Crystal record: TaWO5 (C2/c)

This crystal was modelled from NbWO5 (C2/c) by replacing Nb by V, then replacing V by Ta.

Structure relaxed by PBEsol in our DFT code. Also run on that structure: the hybrid HSE06 (our DFT code). Relaxed separately: the machine-learned potential SevenNet-0.

Computing times, on virtual CPUs of a shared AMD EPYC server
Method | k-points | One run
PBEsol (our DFT code) | 7×7×5 | 58 s on 1 CPU
v2-sregTM (VASP) | 7×7×5 | not given
r2SCAN (VASP) | 7×7×5 | not given
HISS (our DFT code) | 4×4×3 | 78 s on 2 CPUs
HSE06 (our DFT code) | 7×7×5 | 74 s on 8 CPUs
SevenNet-0 | n/a | under 1 s on 1 CPU
One run is the wall time to compute the 14-atom cell from scratch, at fixed geometry with those k-points, plus any analysis of its bands, orbitals and charges, which differs between methods.

HSE06 tends to make a metal's bands too wide and its moments too large, so a GGA is often nearer to measurement. The density of states is a broadened average over interpolated bands, and can be 20% or more from the value at the Fermi level itself.

The crystal is monoclinic (C2/c). Its primitive cell in POSCAR format:
TaWO5
1.0
3.8152 -4.3353 -0.107
3.8152 4.3353 -0.107
-2.9811 0 6.8413
O Ta W
10 2 2
Direct
0.9622 0.0378 0.25
0.0378 0.9622 0.75
0.7456 0.1891 0.9312
0.2544 0.8109 0.0688
0.8109 0.2544 0.5688
0.1891 0.7456 0.4312
0.311 0.2484 0.6186
0.689 0.7516 0.3814
0.7516 0.689 0.8814
0.2484 0.311 0.1186
0.3497 0.6503 0.25
0.6503 0.3497 0.75
0 0 0
0 0 0.5

At 0 K, PBEsol finds no imaginary vibration at the zone centre, though SevenNet-0 finds it unstable, with imaginary vibration at the zone centre (down to 250i cm⁻¹).

Property | PBEsol | HSE06 | SevenNet-0
Formation energy (eV/atom) | −2.352 | n/a | n/a
Volume per atom (Å³) | 15.97 | n/a | 16.63
Density of states within 0.4 eV of E_F (states/eV per atom) | 0.38 | 0.28 | n/a
Highest phonon at Γ (cm⁻¹) | 933 | n/a | 932

It has no band gap in PBEsol, and the states at the Fermi level are mainly W d. It has none in HSE06 either. The hybrid HSE06 in the program VASP has no result, as it failed a test of convergence.